Relaxed structures: ZnGeAs2

The amount of Ni in ZnGeAs2 was varied, by putting it in place of one Zn atom in cells of 64, 40 and 16 atoms. In each cell the atoms and the lattice relaxed.

ZnGeAs2 (I-42d), relaxed in SG4 (VASP):
{"group": "I-42d", "cell": {"a": 5.652, "c": 11.168}, "sites": [["As", "8d", 0.2494, 0.25, 0.125], ["Ge", "4b", 0, 0, 0.5], ["Zn", "4a", 0, 0, 0]]}

ZnGeAs2 (I-42d), relaxed in WC (GPAW):
{"group": "I-42d", "cell": {"a": 5.662, "c": 11.207}, "sites": [["As", "8d", 0.2481, 0.25, 0.125], ["Ge", "4b", 0, 0, 0.5], ["Zn", "4a", 0, 0, 0]]}

ZnGeAs2 (I-42d), relaxed in LC-ωPBE (our DFT code):
{"group": "I-42d", "cell": {"a": 5.586, "c": 11.002}, "sites": [["As", "8d", 0.2458, 0.25, 0.625], ["Ge", "4b", 0, 0, 0.5], ["Zn", "4a", 0, 0, 0]]}

Ni substituting for Zn in ZnGeAs2 (I-42d), 6.25% Ni, spin-polarized, relaxed in r2SCAN (our DFT code):
{"group": "I-4", "cell": {"a": 11.334, "c": 22.326}, "sites": [["As", "8g", 0.1199, 0.1204, 0.942], ["As", "8g", 0.1242, 0.626, 0.1873], ["As", "8g", 0.1243, 0.1248, 0.1869], ["As", "8g", 0.1244, 0.125, 0.6877], ["As", "8g", 0.1248, 0.3743, 0.813], ["As", "8g", 0.1249, 0.3742, 0.5624], ["As", "8g", 0.1249, 0.3745, 0.0627], ["As", "8g", 0.1252, 0.1254, 0.4374], ["Ge", "2c", 0, 0.5, 0.25], ["Ge", "2d", 0, 0.5, 0.75], ["Ge", "4e", 0, 0, 0.2496], ["Ge", "8g", 0.0001, 0.7502, 0.625], ["Ge", "8g", 0.0013, 0.7522, 0.1236], ["Ge", "8g", 0.2493, 0.2499, 0], ["Ni", "2a", 0, 0, 0], ["Zn", "2b", 0, 0, 0.5], ["Zn", "4f", 0, 0.5, 0.0001], ["Zn", "8g", 0, 0.7496, 0.3746], ["Zn", "8g", 0.0006, 0.2479, 0.8765], ["Zn", "8g", 0.2496, 0.2497, 0.2499]]}

Ni substituting for Zn in ZnGeAs2 (I-42d), 6.25% Ni, spin-polarized, relaxed in PBEsol (our DFT code) (doubtful):
{"group": "I-4", "cell": {"a": 11.286, "c": 22.323}, "sites": [["As", "8g", 0.1156, 0.1189, 0.9423], ["As", "8g", 0.124, 0.1259, 0.4375], ["As", "8g", 0.1246, 0.6251, 0.9378], ["As", "8g", 0.1246, 0.375, 0.0628], ["As", "8g", 0.1247, 0.8744, 0.8131], ["As", "8g", 0.125, 0.8741, 0.3125], ["As", "8g", 0.1251, 0.3732, 0.8131], ["As", "8g", 0.1252, 0.6263, 0.1873], ["Ge", "2c", 0, 0.5, 0.25], ["Ge", "2d", 0, 0.5, 0.75], ["Ge", "4e", 0, 0, 0.2497], ["Ge", "8g", 0, 0.7506, 0.6248], ["Ge", "8g", 0.0019, 0.7533, 0.1234], ["Ge", "8g", 0.2481, 0.249, 0.9997], ["Ni", "2a", 0, 0, 0], ["Zn", "2b", 0, 0, 0.5], ["Zn", "4f", 0, 0.5, 0.0003], ["Zn", "8g", 0.0001, 0.2508, 0.3746], ["Zn", "8g", 0.0005, 0.2482, 0.8765], ["Zn", "8g", 0.2496, 0.2497, 0.25]]}

Ni substituting for Zn in ZnGeAs2 (I-42d), 6.25% Ni, spin-polarized, relaxed in LDA (CP2K) (doubtful):
{"group": "I-4", "cell": {"a": 11.187, "c": 22.11}, "sites": [["As", "8g", 0.1159, 0.1186, 0.9423], ["As", "8g", 0.1244, 0.126, 0.4376], ["As", "8g", 0.1245, 0.8748, 0.8131], ["As", "8g", 0.1245, 0.3746, 0.0627], ["As", "8g", 0.1249, 0.6252, 0.9377], ["As", "8g", 0.125, 0.6263, 0.1873], ["As", "8g", 0.125, 0.8745, 0.3125], ["As", "8g", 0.1252, 0.3736, 0.8131], ["Ge", "2c", 0, 0.5, 0.25], ["Ge", "2d", 0, 0.5, 0.75], ["Ge", "4e", 0, 0, 0.2497], ["Ge", "8g", 0.0001, 0.7506, 0.6248], ["Ge", "8g", 0.0019, 0.7533, 0.1235], ["Ge", "8g", 0.248, 0.2489, 0.9996], ["Ni", "2a", 0, 0, 0], ["Zn", "2b", 0, 0, 0.5], ["Zn", "4f", 0, 0.5, 0.0002], ["Zn", "8g", 0, 0.2508, 0.3747], ["Zn", "8g", 0.0009, 0.248, 0.8766], ["Zn", "8g", 0.2497, 0.2497, 0.2499]]}

Ni substituting for Zn in ZnGeAs2 (I-42d), 10% Ni, spin-polarized, relaxed in r2SCAN (our DFT code):
{"group": "I-4", "cell": {"a": 12.671, "c": 11.131}, "sites": [["As", "8g", 0.0484, 0.3559, 0.6355], ["As", "8g", 0.049, 0.8502, 0.8744], ["As", "8g", 0.0496, 0.8488, 0.376], ["As", "8g", 0.0503, 0.3508, 0.1238], ["As", "8g", 0.2489, 0.2506, 0.3775], ["Ge", "2a", 0, 0, 0], ["Ge", "2c", 0, 0.5, 0.25], ["Ge", "8g", 0.0978, 0.699, 0.503], ["Ge", "8g", 0.1019, 0.1997, 0.7503], ["Ni", "2d", 0, 0.5, 0.75], ["Zn", "2b", 0, 0, 0.5], ["Zn", "8g", 0.0989, 0.6974, 0.9962], ["Zn", "8g", 0.1002, 0.2004, 0.2496]]}

Ni substituting for Zn in ZnGeAs2 (I-42d), 10% Ni, spin-polarized, relaxed in PBEsol (our DFT code) (doubtful):
{"group": "I-4", "cell": {"a": 12.614, "c": 11.136}, "sites": [["As", "8g", 0.0489, 0.3598, 0.6356], ["As", "8g", 0.0495, 0.8496, 0.3756], ["As", "8g", 0.0496, 0.8491, 0.8746], ["As", "8g", 0.0498, 0.3496, 0.1242], ["As", "8g", 0.2478, 0.25, 0.3776], ["Ge", "2a", 0, 0, 0], ["Ge", "2c", 0, 0.5, 0.25], ["Ge", "8g", 0.097, 0.6987, 0.5026], ["Ge", "8g", 0.102, 0.2013, 0.7501], ["Ni", "2d", 0, 0.5, 0.75], ["Zn", "2b", 0, 0, 0.5], ["Zn", "8g", 0.099, 0.6977, 0.9971], ["Zn", "8g", 0.1, 0.1995, 0.2497]]}

Ni substituting for Zn in ZnGeAs2 (I-42d), 25% Ni, relaxed in r2SCAN (our DFT code) (doubtful: the cells may be in different spin or electronic states, so their differences needn't come from the stated change):
16
Lattice="2.8329 2.8111 -5.5699 -2.8329 -2.8111 -5.5699 -5.6224 5.5788 0" pbc="T T T"
As -1.407 1.414 -9.767
As -4.291 4.126 -9.648
As -4.3 1.507 -7.038
As -6.967 4.05 -7.038
As -1.391 4.209 -6.949
As -4.21 6.97 -6.949
Ge -5.666 0.036 -5.577
Zn -2.82 2.813 -5.565
Ge -5.601 5.521 -5.577
Zn -2.781 8.366 -5.565
As -1.404 1.375 -4.197
As -4.142 4.242 -4.078
Zn -2.822 -0.011 -2.784
Ge -5.633 2.779 -2.792
Ge 0.011 2.8 -2.792
Ni -2.8 5.59 -2.804

Ni substituting for Zn in ZnGeAs2 (I-42d), 25% Ni, relaxed in PBEsol (our DFT code):
16
Lattice="2.8208 2.8015 -5.564 -2.8208 -2.8015 -5.564 -5.5994 5.5607 0" pbc="T T T"
As -1.394 1.412 -9.754
As -4.298 4.11 -9.637
Zn 0.011 2.791 -8.344
As -4.282 1.52 -7.031
As -6.938 4.02 -7.031
As -1.387 4.185 -6.941
As -4.192 6.957 -6.941
Ge -5.643 0.045 -5.573
Zn -2.806 2.798 -5.56
Ge -5.577 5.495 -5.573
Zn -2.773 8.345 -5.56
As -1.406 1.368 -4.19
As -4.102 4.231 -4.073
Ge -5.61 2.77 -2.797
Ge 0.011 2.791 -2.784
Ni -2.789 5.571 -2.799

Ni substituting for Zn in ZnGeAs2 (I-42d), 25% Ni, relaxed in SG4 (VASP):
16
Lattice="2.8198 2.7984 -5.5535 -2.8198 -2.7984 -5.5535 -5.5947 5.5519 0" pbc="T T T"
As -1.398 1.412 -9.736
As -4.29 4.104 -9.617
Zn 0.011 2.787 -8.328
As -4.277 1.516 -7.019
As -6.934 4.014 -7.019
As -1.384 4.184 -6.926
As -4.189 6.943 -6.926
Ge -5.639 0.047 -5.564
Ge -5.573 5.482 -5.564
Zn -2.802 2.794 -5.548
Zn -2.77 8.332 -5.548
As -1.4 1.364 -4.182
As -4.102 4.224 -4.064
Ge -5.606 2.765 -2.793
Ge 0.011 2.787 -2.778
Ni -2.786 5.563 -2.797

Ni substituting for Zn in ZnGeAs2 (I-42d), 25% Ni, relaxed in WC (GPAW):
16
Lattice="2.8256 2.8056 -5.5732 -2.8256 -2.8056 -5.5732 -5.6089 5.5687 0" pbc="T T T"
As -1.393 1.414 -9.77
As -4.306 4.117 -9.654
Zn 0.011 2.795 -8.358
As 1.409 1.401 -6.952
As -4.287 1.524 -7.042
As -6.952 4.023 -7.042
As -1.388 4.189 -6.952
Ge -5.651 0.045 -5.582
Zn -2.809 2.803 -5.568
Ge -5.588 5.502 -5.582
Zn -2.779 8.356 -5.568
As -1.412 1.37 -4.197
As -4.107 4.236 -4.081
Ge -5.619 2.774 -2.802
Ge 0.011 2.795 -2.788
Ni -2.794 5.579 -2.804

Ni substituting for Zn in ZnGeAs2 (I-42d), 25% Ni, relaxed in r2SCAN+SOC (our DFT code) (doubtful: the cells may be in different spin or electronic states, so their differences needn't come from the stated change):
16
Lattice="2.8324 2.8112 -5.57 -2.8324 -2.8112 -5.57 -5.6216 5.5792 0" pbc="T T T"
As -1.407 1.414 -9.767
As -4.291 4.126 -9.648
As -4.299 1.507 -7.037
As -6.966 4.051 -7.037
As -1.391 4.209 -6.949
As -4.209 6.971 -6.949
Ge -5.664 0.036 -5.577
Zn -2.819 2.813 -5.565
Ge -5.6 5.522 -5.577
Zn -2.781 8.367 -5.565
As -1.404 1.376 -4.197
As -4.142 4.243 -4.078
Zn -2.822 -0.011 -2.784
Ge -5.632 2.779 -2.792
Ge 0.011 2.8 -2.792
Ni -2.8 5.59 -2.804

Ni substituting for Zn in ZnGeAs2 (I-42d), 25% Ni, relaxed in LDA (CP2K):
16
Lattice="2.7962 2.7784 -5.5071 -2.7962 -2.7784 -5.5071 -5.5499 5.5142 0" pbc="T T T"
As -1.382 1.398 -9.654
As -4.25 4.074 -9.538
Zn 0.011 2.768 -8.256
As -4.246 1.502 -6.96
As -6.875 3.991 -6.96
As -1.376 4.155 -6.868
As -4.153 6.895 -6.868
Ge -5.59 0.042 -5.516
Zn -2.787 2.777 -5.502
Ge -5.531 5.451 -5.516
Zn -2.741 8.273 -5.502
As -1.393 1.359 -4.147
As -4.075 4.197 -4.031
Ge -5.561 2.746 -2.769
Ge 0.011 2.768 -2.754
Ni -2.764 5.525 -2.777
